Relaxed structures: BeHgZn2S4

In BeHgZn2S4, one Zn atom in 8 (site 2 of 2) was replaced by Cu or Cd. All runs used one cell of 32 atoms, in which the atoms and the lattice relaxed.

Cu substituting for Zn (site 2 of 2) in BeHgZn2S4 (R3m), 1 in 8, spin-polarized, relaxed in r2SCAN (VASP):
{"group": "R3m", "cell": {"a": 7.522, "c": 38.093}, "sites": [["Be", "3a", 0, 0, 0.2546], ["Be", "9b", 0.1667, 0.3335, 0.5883], ["Cu", "3a", 0, 0, 0.7454], ["Hg", "3a", 0, 0, 0.5067], ["Hg", "9b", 0.0073, 0.5036, 0.5065], ["S", "3a", 0, 0, 0.0583], ["S", "3a", 0, 0, 0.309], ["S", "3a", 0, 0, 0.5721], ["S", "3a", 0, 0, 0.8038], ["S", "9b", 0.0002, 0.5001, 0.3093], ["S", "9b", 0.0004, 0.5002, 0.572], ["S", "9b", 0.0014, 0.5007, 0.8064], ["S", "9b", 0.1689, 0.3379, 0.3915], ["Zn", "3a", 0, 0, 0.9978], ["Zn", "9b", 0.0007, 0.5004, 0.998], ["Zn", "9b", 0.1683, 0.3366, 0.0789]]}

Cu substituting for Zn (site 2 of 2) in BeHgZn2S4 (R3m), 1 in 8, spin-polarized, relaxed in PBEsol (VASP):
{"group": "R3m", "cell": {"a": 7.485, "c": 37.819}, "sites": [["Be", "3a", 0, 0, 0.2542], ["Be", "9b", 0.0001, 0.5001, 0.2546], ["Cu", "3a", 0, 0, 0.7452], ["Hg", "3a", 0, 0, 0.5064], ["Hg", "9b", 0.0089, 0.5044, 0.5065], ["S", "3a", 0, 0, 0.0584], ["S", "3a", 0, 0, 0.3089], ["S", "3a", 0, 0, 0.572], ["S", "3a", 0, 0, 0.8038], ["S", "9b", 0.0004, 0.5002, 0.5721], ["S", "9b", 0.0005, 0.5002, 0.3092], ["S", "9b", 0.0023, 0.5011, 0.8067], ["S", "9b", 0.1694, 0.3389, 0.3918], ["Zn", "3a", 0, 0, 0.9976], ["Zn", "9b", 0.001, 0.5005, 0.998], ["Zn", "9b", 0.1684, 0.3367, 0.0789]]}

Cd substituting for Zn (site 2 of 2) in BeHgZn2S4 (R3m), 1 in 8, relaxed in r2SCAN (VASP):
{"group": "R3m", "cell": {"a": 7.614, "c": 38.321}, "sites": [["Be", "3a", 0, 0, 0.255], ["Be", "9b", 0.0005, 0.5003, 0.2545], ["Cd", "3a", 0, 0, 0.7497], ["Hg", "3a", 0, 0, 0.5057], ["Hg", "9b", 0.1735, 0.3471, 0.8407], ["S", "3a", 0, 0, 0.0574], ["S", "3a", 0, 0, 0.3087], ["S", "3a", 0, 0, 0.5714], ["S", "3a", 0, 0, 0.8138], ["S", "9b", 0.0003, 0.5001, 0.3088], ["S", "9b", 0.0136, 0.5068, 0.0564], ["S", "9b", 0.1668, 0.3335, 0.139], ["S", "9b", 0.1677, 0.3354, 0.9058], ["Zn", "3a", 0, 0, 0.9968], ["Zn", "9b", 0.0005, 0.5002, 0.7454], ["Zn", "9b", 0.001, 0.5005, 0.9964]]}

Cd substituting for Zn (site 2 of 2) in BeHgZn2S4 (R3m), 1 in 8, relaxed in PBEsol (VASP):
{"group": "R3m", "cell": {"a": 7.57, "c": 38.01}, "sites": [["Be", "3a", 0, 0, 0.2545], ["Be", "9b", 0.0004, 0.5002, 0.2541], ["Cd", "3a", 0, 0, 0.7495], ["Hg", "3a", 0, 0, 0.5058], ["Hg", "9b", 0.1733, 0.3466, 0.8406], ["S", "3a", 0, 0, 0.0577], ["S", "3a", 0, 0, 0.3086], ["S", "3a", 0, 0, 0.5715], ["S", "3a", 0, 0, 0.8137], ["S", "9b", 0.0001, 0.5001, 0.3088], ["S", "9b", 0.0135, 0.5068, 0.0566], ["S", "9b", 0.167, 0.3339, 0.1394], ["S", "9b", 0.1676, 0.3353, 0.9059], ["Zn", "3a", 0, 0, 0.9968], ["Zn", "9b", 0.0006, 0.5003, 0.7456], ["Zn", "9b", 0.001, 0.5005, 0.9963]]}
